Relaxed structures: Ga2CO

One point defect at a time was put into Ga2CO: C vacancy; Ga vacancy (next to 3 C and 1 O). The perfect cell has 36 atoms. Its lattice was held, and the atoms relaxed.

A neutral C vacancy in Ga2CO (P3m1), 36-atom cell, relaxed in PBEsol (Quantum ESPRESSO):
{"group": "R3m", "cell": {"a": 9.904, "c": 15.673}, "sites": [["C", "3a", 0, 0, 0.6101], ["C", "3a", 0, 0, 0.965], ["C", "18c", 0.0004, 0.3379, 0.6285], ["Ga", "3a", 0, 0, 0.1955], ["Ga", "3a", 0, 0, 0.4798], ["Ga", "3a", 0, 0, 0.8414], ["Ga", "9b", 0.0866, 0.5433, 0.0003], ["Ga", "9b", 0.1089, 0.2177, 0.6504], ["Ga", "9b", 0.1102, 0.2205, 0.9957], ["Ga", "18c", 0.0005, 0.3392, 0.5055], ["O", "9b", 0.0637, 0.5319, 0.1254], ["O", "9b", 0.0861, 0.5431, 0.7913], ["O", "9b", 0.11, 0.22, 0.7897]]}

A neutral Ga vacancy (next to 3 C and 1 O) in Ga2CO (P3m1), 36-atom cell, relaxed in PBEsol (Quantum ESPRESSO):
{"group": "R3m", "cell": {"a": 9.904, "c": 15.673}, "sites": [["C", "9b", 0.2123, 0.4247, 0.071], ["C", "9b", 0.2202, 0.1101, 0.7388], ["C", "9b", 0.2213, 0.1107, 0.0743], ["Ga", "3a", 0, 0, 0.1022], ["Ga", "3a", 0, 0, 0.7677], ["Ga", "9b", 0.2149, 0.1075, 0.6144], ["Ga", "9b", 0.2216, 0.1108, 0.2829], ["Ga", "9b", 0.2222, 0.4443, 0.617], ["Ga", "18c", 0.006, 0.3352, 0.4369], ["O", "3a", 0, 0, 0.2376], ["O", "3a", 0, 0, 0.5727], ["O", "3a", 0, 0, 0.9038], ["O", "18c", 0.0008, 0.3366, 0.2358]]}
